Crystal record: HfZr3Si8 (Amm2)

This crystal was derived from HfTi3Si8 (Amm2; itself made from TiSi2 by substitution) by replacing Ti by Zr.

How was it computed?
The geometry is from PBEsol (GPAW, 550 eV cutoff) under symmetry constraints. Values from the machine-learned potential PET-OMAD-S and r2SCAN (VASP) follow a separate relaxation.

Computing times, on virtual CPUs of a shared server
Method | k-points | One run
PBEsol (GPAW) | 9×9×5 | 3.5 min on 8 CPUs
r2SCAN (VASP) | 9×9×5 | not given
PET-OMAD-S | n/a | under 1 s on 1 CPU
One run is the wall time to compute the 12-atom cell from scratch, at fixed geometry with those k-points, plus any analysis of its bands, orbitals and charges, which differs between methods.

The density of states is a broadened average over interpolated bands, and can be 20% or more from the value at the Fermi level itself.

Where are the atoms?
The crystal is orthorhombic (Amm2). Its primitive cell in POSCAR format:
HfZr3Si8
1.0
0 -3.6729 0
0 -1.8364 7.2516
-7.3131 0 0
Si Zr Hf
8 3 1
Direct
0.5537 0.8927 0.5
0.4451 0.1099 0.2505
0.251 0.4981 0.5
0.7502 0.4996 0.2505
0.5541 0.8917 0
0.4451 0.1099 0.7495
0.2504 0.4992 0
0.7502 0.4996 0.7495
0.1047 0.7906 0.2502
0.8955 0.209 0
0.1047 0.7906 0.7498
0.8954 0.2092 0.5

What is known of its stability?
At 0 K, PET-OMAD-S finds no imaginary vibration in a supercell of 24 atoms.

What does the calculation predict?
Method | Formation energy (eV/atom) | Volume per atom (Å³) | Bulk modulus (GPa) | Density of states within 0.4 eV of E_F (states/eV per atom)
PBEsol | −0.738 | 16.23 | n/a | 0.24
PET-OMAD-S | −0.740 | 16.20 | 128 | n/a
r2SCAN | n/a | 16.60 | n/a | 0.22

It has no band gap in PBEsol, and the states at the Fermi level are mainly Zr d and Si p.